Crystal record: K8Au4P2BiSb (Imm2)

K8Au4P2BiSb was derived from K4Au2PBi (Amm2) by replacing 50% of the Bi by Sb in an ordered pattern.

The geometry is from HSE06 (VASP, 450 eV cutoff) under symmetry constraints. Single-point runs followed with the hybrid r2SCAN0 (VASP). Values from r2SCAN (VASP) and the machine-learned potential MACE-MPA-0 follow a separate relaxation.

Computing times, on virtual CPUs of a shared Intel Xeon server
Method | k-points | One run
HSE06 (VASP) | 2×2×2 | 10 min on 16 CPUs
r2SCAN (VASP) | 4×4×4 | 5.6 min on 8 CPUs
MGGAC (VASP) | 4×4×4 | 6 min on 4 CPUs
r2SCAN0 (VASP) | 2×2×2 | 6.8 min on 12 CPUs
MACE-MPA-0 | n/a | under 1 s on 1 CPU
One run is the wall time to compute the 16-atom cell from scratch, at fixed geometry with those k-points, plus any analysis of its bands, orbitals and charges, which differs between methods. Semilocal runs correct the energies, forces and stresses of HSE06 (VASP) for a coarse k-mesh, and a single run's time leaves them out.

Spin-orbit coupling is left out of the properties listed below, though the crystal holds Bi and Sb. The formation energy's elemental references include orthorhombic P. r2SCAN0 is a global hybrid on r2SCAN. r2SCAN0 typically makes a semiconductor's gap 0.7 eV too wide. The HSE06 k-mesh is coarse, which can put its gap about 0.05 eV off.

Property | Method and value
Band gap (eV) | HSE06 gives 1.52, r2SCAN gives 1.22, r2SCAN0 gives 2.31
Formation energy (eV/atom) | HSE06 gives −0.508, r2SCAN gives −0.578, MACE-MPA-0 gives −0.476
Volume per atom (Å³) | HSE06 gives 32.34, r2SCAN gives 31.72, MACE-MPA-0 gives 32.79
Bulk modulus (GPa) | MACE-MPA-0 gives 21
Harmonic-mean electron mass (m_e) | r2SCAN gives 0.372

In HSE06 the gap is nearly direct in this ordered cell.

At 0 K, MACE-MPA-0 finds no imaginary vibration in a supercell of 32 atoms.

data_K8Au4P2BiSb
_symmetry_space_group_name_H-M 'Imm2'
_symmetry_Int_Tables_number 44
_cell_length_a 10.289
_cell_length_b 13.2
_cell_length_c 7.619
_cell_angle_alpha 90
_cell_angle_beta 90
_cell_angle_gamma 90
loop_
_atom_site_label
_atom_site_fract_x
_atom_site_fract_y
_atom_site_fract_z
P1 0 0.2466 0.93
K1 0.3326 0 0.5027
K2 0.1645 0 0.0071
K3 0.177 0.2489 0.3172
Au1 0 0.1327 0.6864
Au2 0 0.3629 0.6918
Sb1 0 0 0.4228
Bi1 0 0.5 0.4199